Trigonal MnNi4 from first principles

This crystal was derived from MnFe4 (R-3m; itself made from Fe by substitution) by replacing Fe by Ni.

PBEsol: plane-wave DFT (VASP), gave the structure
MACE-MPA-0: machine-learned potential, relaxed for itself
LDA (VWN): all-electron DFT (FLEUR), at the PBEsol geometry

Computing times, on virtual CPUs of a shared server
Method | k-points | One run
PBEsol (VASP) | 16×16×16 | not given
LDA (VWN) (FLEUR) | 16×16×16 | 19 min on 6 CPUs
MACE-MPA-0 | n/a | under 1 s on 1 CPU
One run is the wall time to compute the 5-atom cell from scratch, at fixed geometry with those k-points, plus any analysis of its bands, orbitals and charges, which differs between methods.

The density of states is a broadened average over interpolated bands, and can be 20% or more from the value at the Fermi level itself. The formation energy's elemental references include antiferromagnetic fcc Mn. The spins were started parallel, and another order may lie lower.

Property | PBEsol | MACE-MPA-0 | LDA (VWN)
Formation energy (eV/atom) | 0.021 | 0.021 | n/a
Spin moment per atom (μB) | 0.36 | n/a | 0.30
Volume per atom (Å³) | 10.32 | 11.10 | n/a
Bulk modulus (GPa) | n/a | 169 | n/a
Density of states at E_F (states/eV per atom) | 1.70 | n/a | 1.74

It has no band gap in PBEsol, and the states at the Fermi level are mainly Ni d and Mn d.

A sample of this composition has been made, with a cell that fits Fm-3m (Pal, 2014).

At 0 K, MACE-MPA-0 finds no imaginary vibration in a supercell of 80 atoms. In PBEsol it is unstable against its elements.

{"space_group": "R-3m (No. 166, hexagonal axes)", "abc_angstrom": [2.438, 2.438, 30.084], "angles": [90, 90, 120], "sites": [["Mn", "3b", 0, 0, 0.5], ["Ni", "6c", 0, 0, 0.3], ["Ni", "6c", 0, 0, 0.1008]]}